Cubic Pb2CdTeO6 from first principles

This crystal was derived from Ba2CdTeO6 (Fm-3m) by replacing Ba by Pb.

Structure relaxed by HSE06 in the program VASP. Relaxed separately: r2SCAN (VASP) and the machine-learned potential MACE-MPA-0.

Computing times, on virtual CPUs of a shared AMD EPYC server
Method | k-points | One run
HSE06 (VASP) | 3×3×3 | 4.9 min on 6 CPUs
r2SCAN (VASP) | 5×5×5 | 2.2 min on 1 CPU
r2SCAN+rVV10 (VASP) | 5×5×5 | 2.8 min on 1 CPU
mBEEF (VASP) | 5×5×5 | 1.9 min on 1 CPU
r2SCAN0 (VASP) | 3×3×3 | 4.1 min on 4 CPUs
MACE-MPA-0 | n/a | under 1 s on 1 CPU
One run is the wall time to compute the 10-atom cell from scratch, at fixed geometry with those k-points, plus any analysis of its bands, orbitals and charges, which differs between methods. Semilocal runs correct the energies, forces and stresses of HSE06 (VASP) for a coarse k-mesh, and a single run's time leaves them out.

A machine-learned potential finds that this structure, once disturbed, distorts and gains at least 67 meV per atom. Spin-orbit coupling is left out of the properties listed below, though the crystal holds Pb and Te. The HSE06 k-mesh is coarse, which can put its gap about 0.05 eV off.

The crystal is cubic (Fm-3m). Its primitive cell in fractional coordinates:
a, b, c = 5.837, 5.837, 5.837 Å; α, β, γ = 60°, 60°, 60°
O 0.7307 0.2693 0.2693
O 0.2693 0.7307 0.7307
O 0.2693 0.7307 0.2693
O 0.7307 0.2693 0.7307
O 0.2693 0.2693 0.7307
O 0.7307 0.7307 0.2693
Cd 0 0 0
Te 0.5 0.5 0.5
Pb 0.25 0.25 0.25
Pb 0.75 0.75 0.75

Cd has 6 O at 2.22 Å; Te has 6 O at 1.90 Å.

Property | HSE06 | r2SCAN | MACE-MPA-0
Band gap (eV) | 3.54 | 2.42 | n/a
Formation energy (eV/atom) | −1.068 | −1.261 | −1.224
Volume per atom (Å³) | 14.06 | 14.09 | 14.58
Harmonic-mean electron mass (m_e) | n/a | 0.358 | n/a
Highest TO phonon at Γ (cm⁻¹) | n/a | n/a | 719

In HSE06 the gap is nearly direct; the conduction edge is mainly Te s and Cd s. r2SCAN0 typically makes a semiconductor's gap 0.7 eV too wide. The hybrid r2SCAN0 in the program VASP disagrees on the band gap, giving 4.74 eV. Local-orbital PBEsol in the program PySCF disagrees on the band gap, giving 1.49 eV.

At 0 K, PBEsol in the program VASP finds it unstable, with imaginary vibration at the zone centre (down to 193i cm⁻¹).